Crystal record: MgCu2In (Fm-3m)

The starting structure is a calculated one from the Alexandria database (agm002160461).

How was it computed?
The geometry is from r2SCAN (our DFT code, 500 eV cutoff) under symmetry constraints. Single-point runs followed with the hybrid HSE06 (our DFT code). Values from PBEsol (our DFT code) and the machine-learned potential PET-OMat-S follow a separate relaxation.

Computing times, on virtual CPUs of a shared AMD EPYC server
Method | k-points | One run
r2SCAN (our DFT code) | 11×11×11 | 23 s on 1 CPU
r2SCAN (VASP) | 11×11×11 | not given
PBEsol (our DFT code) | 11×11×11 | 18 s on 1 CPU
MS-PBEl (VASP) | 11×11×11 | not given
r2SCAN+SOC (our DFT code) | 11×11×11 | 35 s on 1 CPU
HSE06 (our DFT code) | 10×10×10 | 21 s on 6 CPUs
PET-OMat-S | n/a | under 1 s on 1 CPU
One run is the wall time to compute the 4-atom cell from scratch, at fixed geometry with those k-points, plus any analysis of its bands, orbitals and charges, which differs between methods.

The Fermi velocity is from interpolated bands, which at times puts it 10 to 20% too low. HSE06 tends to make a metal's bands too wide and its moments too large, so a GGA is often nearer to measurement. The density of states is a broadened average over interpolated bands, and can be 20% or more from the value at the Fermi level itself.

Where are the atoms?
The crystal is cubic, Fm-3m (No. 225), with a = 6.296 Å. Its sites are Mg 4a (0, 0, 0); Cu 8c (1/4, 1/4, 1/4); In 4b (0, 0, 1/2).

What is known of its stability?
At 0 K, PBEsol finds no imaginary vibration at the zone centre.

What does the calculation predict?
Property | r2SCAN | HSE06 | PBEsol | PET-OMat-S
Formation energy (eV/atom) | −0.091 | n/a | −0.080 | −0.085
Volume per atom (Å³) | 15.60 | n/a | 15.39 | 15.96
Bulk modulus (GPa) | n/a | n/a | 94 | 84
Density of states at E_F (states/eV per atom) | 0.20 | 0.18 | 0.22 | n/a
Shear modulus (GPa) | n/a | n/a | 38 | 32
Highest phonon at Γ (cm⁻¹) | n/a | n/a | 250 | 238
Mean Fermi velocity (10⁵ m/s) | 13.1 | 15.1 | 12.5 | n/a

It has no band gap in r2SCAN. It has none in HSE06 either.